Ag2Sb (R-3m)

This crystal was modelled from Ag2In (R-3m; itself made from Ag by substitution) by replacing In by Sb.

How was it computed?
We optimised the atoms and lattice with plane-wave PBEsol in VASP, keeping the symmetry. For comparison we relaxed it with the machine-learned potential PET-OMAD-S.

Computing times, on virtual CPUs of a shared server
Method | k-points | One run
PBEsol (VASP) | 15×15×15 | 76 s on 1 CPU
r2SCAN (VASP) | 15×15×15 | 3 min on 2 CPUs
PET-OMAD-S | n/a | under 1 s on 1 CPU
One run is the wall time to compute the 3-atom cell from scratch, at fixed geometry with those k-points, plus any analysis of its bands, orbitals and charges, which differs between methods.

PBEsol: This metal's shear constants change too much with the k-mesh or smearing to give. The plasma energy is the unscreened one, from the bands' slopes on the Fermi surface, which was sampled on a fine grid of its own, and not on the k-mesh. It is not the plasmon's energy, which is shifted by transitions between bands. Among metals that have been measured, Drude fits to optical data mostly come within 10% of such values for simple and noble metals. They are up to about 40% lower for transition metals and their compounds, and lower still for strongly correlated ones. The mean over directions is a root mean square. The product ρλ of resistivity and mean free path follows from the Fermi surface alone, which was sampled on a fine grid of its own, and not on the k-mesh. It assumes one mean free path λ for all electrons, and gives neither ρ nor λ by itself. The smaller it is, the less resistivity a thin film's or wire's surfaces add. As a guide to real films it is rough: among metals that have been measured, fits to resistivity against thickness match it for some, and are larger for most, at times tenfold. The mean over directions is a harmonic one, and can be far from the value in any one direction: here the values in the basal plane and along c differ by a factor of up to 1.5.

Where are the atoms?
data_Ag2Sb
_symmetry_space_group_name_H-M 'R-3m'
_symmetry_Int_Tables_number 166
_cell_length_a 3.181
_cell_length_b 3.181
_cell_length_c 20.461
_cell_angle_alpha 90
_cell_angle_beta 90
_cell_angle_gamma 120
loop_
_atom_site_label
_atom_site_fract_x
_atom_site_fract_y
_atom_site_fract_z
Ag1 0 0 0.2184
Sb1 0 0 0

What is known of its stability?
At 0 K, PET-OMAD-S finds no imaginary vibration in a supercell of 48 atoms. In PBEsol it is unstable against its elements.

What does the calculation predict?
Property | PBEsol | PET-OMAD-S
Formation energy (eV/atom) | 0.119 | 0.152
Volume per atom (Å³) | 19.93 | 20.00
Drude plasma energy (mean over directions), in eV | 7.62 | n/a
Resistivity times mean free path, ρλ (mean over directions), in 10⁻¹⁶ Ω m² | 10.81 | n/a

It has no band gap in PBEsol, and the states at the Fermi level are mainly Sb p and Ag d.